Relaxed structures: GeTe

The outermost plane of Ge on both faces of a (11-20) film of GeTe was replaced by Cd, Sn or Pb. The film has 8 atoms in its cell. They relaxed, at the in-plane lattice that an earlier step gave it.

A (11-20) film of GeTe, about 8 Å thick, relaxed in rev-vdW-DF2 (VASP):
8
Lattice="6.0698 -0.0001 0 -0.2061 4.3594 0 0 0 19.328" pbc="T T F"
Te 5.777 2.281 6.422
Ge 3.007 2.268 6.815
Ge 0.002 0.078 8.223
Te 2.876 0.098 8.603
Te 5.808 2.278 10.725
Ge 2.934 2.257 11.105
Ge 0.075 0.089 12.513
Te 2.845 0.102 12.906

A (11-20) film of GeTe, about 8 Å thick, with Cd for the outermost Ge, relaxed in rev-vdW-DF2 (VASP):
8
Lattice="6.0698 -0.0001 0 -0.2061 4.3594 0 0 0 19.5327" pbc="T T F"
Te 5.883 2.285 6.242
Cd 3.288 2.279 7.312
Ge 5.974 0.088 8.125
Te 2.587 0.073 8.891
Te 5.519 2.253 10.642
Ge 2.836 2.267 11.408
Cd 0.356 0.099 12.221
Te 2.951 0.105 13.291

A (11-20) film of GeTe, about 8 Å thick, with Sn for the outermost Ge, relaxed in rev-vdW-DF2 (VASP):
8
Lattice="6.0698 -0.0001 0 -0.2061 4.3594 0 0 0 19.5327" pbc="T T F"
Te 5.894 2.27 6.431
Sn 2.873 2.273 6.793
Ge 6.012 0.088 8.265
Te 2.952 0.094 8.789
Te 5.884 2.274 10.744
Ge 2.874 2.268 11.267
Sn 6.011 0.094 12.74
Te 2.962 0.09 13.102

A (11-20) film of GeTe, about 8 Å thick, with Pb for the outermost Ge, relaxed in rev-vdW-DF2 (VASP):
8
Lattice="6.0698 -0.0001 0 -0.2061 4.3594 0 0 0 19.5327" pbc="T T F"
Te 5.901 2.262 6.323
Pb 2.873 2.281 6.813
Ge 6.019 0.083 8.206
Te 2.938 0.1 8.893
Te 5.87 2.28 10.64
Ge 2.881 2.262 11.326
Pb 6.011 0.101 12.72
Te 2.969 0.082 13.21
